Relaxed structures: Y3Zn2Ga

One point defect at a time was put into Y3Zn2Ga: Zn vacancy; Y-on-Zn antisite; O interstitial. The perfect cell has 24 atoms. Its lattice was held, and the atoms relaxed.

Y3Zn2Ga (P4/mmm), relaxed in PBEsol:
{"group": "P4/mmm", "cell": {"a": 3.516, "c": 10.63}, "sites": [["Ga", "1d", 0.5, 0.5, 0.5], ["Y", "1a", 0, 0, 0], ["Y", "2g", 0, 0, 0.3317], ["Zn", "2h", 0.5, 0.5, 0.1628]]}

Y3Zn2Ga (P4/mmm), relaxed in r2SCAN+D3(BJ):
{"group": "P4/mmm", "cell": {"a": 3.538, "c": 10.673}, "sites": [["Ga", "1d", 0.5, 0.5, 0.5], ["Y", "1a", 0, 0, 0], ["Y", "2g", 0, 0, 0.3317], ["Zn", "2h", 0.5, 0.5, 0.1623]]}

A neutral Zn vacancy in Y3Zn2Ga (P4/mmm), 24-atom cell, relaxed in r2SCAN:
{"group": "I4mm", "cell": {"a": 7.123, "c": 21.471}, "sites": [["Ga", "2a", 0, 0, 0.4988], ["Ga", "2a", 0, 0, 0.9995], ["Ga", "4b", 0, 0.5, 0.4991], ["Y", "8c", 0.248, 0.248, 0.2506], ["Y", "8c", 0.2481, 0.2481, 0.4152], ["Y", "8c", 0.2493, 0.2493, 0.5843], ["Zn", "2a", 0, 0, 0.1667], ["Zn", "2a", 0, 0, 0.6712], ["Zn", "2a", 0, 0, 0.8314], ["Zn", "4b", 0, 0.5, 0.1697], ["Zn", "4b", 0, 0.5, 0.3314]]}

A neutral Zn vacancy in Y3Zn2Ga (P4/mmm), 24-atom cell, relaxed in PBEsol:
{"group": "I4mm", "cell": {"a": 7.031, "c": 21.26}, "sites": [["Ga", "2a", 0, 0, 0.4994], ["Ga", "2a", 0, 0, 0.9994], ["Ga", "4b", 0, 0.5, 0.4991], ["Y", "8c", 0.2477, 0.2477, 0.4153], ["Y", "8c", 0.2485, 0.2485, 0.2505], ["Y", "8c", 0.2494, 0.2494, 0.5843], ["Zn", "2a", 0, 0, 0.1661], ["Zn", "2a", 0, 0, 0.6703], ["Zn", "2a", 0, 0, 0.8322], ["Zn", "4b", 0, 0.5, 0.1696], ["Zn", "4b", 0, 0.5, 0.3314]]}

A neutral Zn vacancy in Y3Zn2Ga (P4/mmm), 24-atom cell, relaxed in r2SCAN+D3(BJ):
{"group": "I4mm", "cell": {"a": 7.076, "c": 21.346}, "sites": [["Ga", "2a", 0, 0, 0.4989], ["Ga", "2a", 0, 0, 0.9994], ["Ga", "4b", 0, 0.5, 0.4991], ["Y", "8c", 0.2475, 0.2475, 0.2507], ["Y", "8c", 0.2477, 0.2477, 0.415], ["Y", "8c", 0.2492, 0.2492, 0.5843], ["Zn", "2a", 0, 0, 0.1665], ["Zn", "2a", 0, 0, 0.6714], ["Zn", "2a", 0, 0, 0.8313], ["Zn", "4b", 0, 0.5, 0.1697], ["Zn", "4b", 0, 0.5, 0.3314]]}

A neutral Y-on-Zn antisite in Y3Zn2Ga (P4/mmm), 24-atom cell, relaxed in r2SCAN:
{"group": "I4mm", "cell": {"a": 7.123, "c": 21.471}, "sites": [["Ga", "2a", 0, 0, 0.0046], ["Ga", "2a", 0, 0, 0.4956], ["Ga", "4b", 0, 0.5, 0.0025], ["Y", "2a", 0, 0, 0.3282], ["Y", "8c", 0.2376, 0.2376, 0.7451], ["Y", "8c", 0.2421, 0.2421, 0.921], ["Y", "8c", 0.2492, 0.2492, 0.084], ["Zn", "2a", 0, 0, 0.1776], ["Zn", "2a", 0, 0, 0.6598], ["Zn", "2a", 0, 0, 0.8341], ["Zn", "4b", 0, 0.5, 0.1654], ["Zn", "4b", 0, 0.5, 0.3319]]}

A neutral Y-on-Zn antisite in Y3Zn2Ga (P4/mmm), 24-atom cell, relaxed in PBEsol:
{"group": "I4mm", "cell": {"a": 7.031, "c": 21.26}, "sites": [["Ga", "2a", 0, 0, 0.0031], ["Ga", "2a", 0, 0, 0.4983], ["Ga", "4b", 0, 0.5, 0.0024], ["Y", "2a", 0, 0, 0.3255], ["Y", "8c", 0.2372, 0.2372, 0.7456], ["Y", "8c", 0.2444, 0.2444, 0.9206], ["Y", "8c", 0.2483, 0.2483, 0.0842], ["Zn", "2a", 0, 0, 0.1764], ["Zn", "2a", 0, 0, 0.6591], ["Zn", "2a", 0, 0, 0.8361], ["Zn", "4b", 0, 0.5, 0.1656], ["Zn", "4b", 0, 0.5, 0.332]]}

A neutral Y-on-Zn antisite in Y3Zn2Ga (P4/mmm), 24-atom cell, relaxed in r2SCAN+D3(BJ):
{"group": "I4mm", "cell": {"a": 7.076, "c": 21.346}, "sites": [["Ga", "2a", 0, 0, 0.0041], ["Ga", "2a", 0, 0, 0.4964], ["Ga", "4b", 0, 0.5, 0.0025], ["Y", "2a", 0, 0, 0.3271], ["Y", "8c", 0.2371, 0.2371, 0.7453], ["Y", "8c", 0.2428, 0.2428, 0.9208], ["Y", "8c", 0.2489, 0.2489, 0.0841], ["Zn", "2a", 0, 0, 0.1773], ["Zn", "2a", 0, 0, 0.6595], ["Zn", "2a", 0, 0, 0.8348], ["Zn", "4b", 0, 0.5, 0.1656], ["Zn", "4b", 0, 0.5, 0.3318]]}

A neutral O interstitial in Y3Zn2Ga (P4/mmm), 24-atom cell, relaxed in r2SCAN:
{"group": "Imm2", "cell": {"a": 7.123, "b": 7.123, "c": 21.471}, "sites": [["Ga", "4c", 0.2329, 0, 0.2593], ["Ga", "4c", 0.2497, 0.5, 0.2596], ["O", "2b", 0, 0.5, 0.0946], ["Y", "4d", 0, 0.2541, 0.3444], ["Y", "4d", 0, 0.2552, 0.8443], ["Y", "4d", 0, 0.2573, 0.6794], ["Y", "4d", 0, 0.2595, 0.5058], ["Y", "4d", 0, 0.2623, 0.0146], ["Y", "4d", 0, 0.2629, 0.1711], ["Zn", "4c", 0.2025, 0, 0.5895], ["Zn", "4c", 0.2282, 0, 0.9296], ["Zn", "4c", 0.2478, 0.5, 0.5915], ["Zn", "4c", 0.2478, 0, 0.4296]]}

A neutral O interstitial in Y3Zn2Ga (P4/mmm), 24-atom cell, relaxed in PBEsol:
{"group": "Imm2", "cell": {"a": 7.031, "b": 7.031, "c": 21.26}, "sites": [["Ga", "4c", 0.2301, 0, 0.2594], ["Ga", "4c", 0.2486, 0.5, 0.2599], ["O", "2b", 0, 0.5, 0.0941], ["Y", "4d", 0, 0.2551, 0.3448], ["Y", "4d", 0, 0.2559, 0.844], ["Y", "4d", 0, 0.2579, 0.6801], ["Y", "4d", 0, 0.2611, 0.5053], ["Y", "4d", 0, 0.2624, 0.0147], ["Y", "4d", 0, 0.263, 0.1708], ["Zn", "4c", 0.1988, 0, 0.5898], ["Zn", "4c", 0.2249, 0, 0.9291], ["Zn", "4c", 0.2473, 0.5, 0.5919], ["Zn", "4c", 0.2478, 0, 0.4291]]}

A neutral O interstitial in Y3Zn2Ga (P4/mmm), 24-atom cell, relaxed in r2SCAN+D3(BJ):
{"group": "Imm2", "cell": {"a": 7.076, "b": 7.076, "c": 21.346}, "sites": [["Ga", "4c", 0.232, 0, 0.2594], ["Ga", "4c", 0.2497, 0.5, 0.2597], ["O", "2b", 0, 0.5, 0.0945], ["Y", "4d", 0, 0.2546, 0.3447], ["Y", "4d", 0, 0.2557, 0.8441], ["Y", "4d", 0, 0.2577, 0.6795], ["Y", "4d", 0, 0.2604, 0.5057], ["Y", "4d", 0, 0.262, 0.0145], ["Y", "4d", 0, 0.2625, 0.1712], ["Zn", "4c", 0.2019, 0, 0.5895], ["Zn", "4c", 0.2271, 0, 0.9294], ["Zn", "4c", 0.2474, 0, 0.4296], ["Zn", "4c", 0.248, 0.5, 0.5915]]}
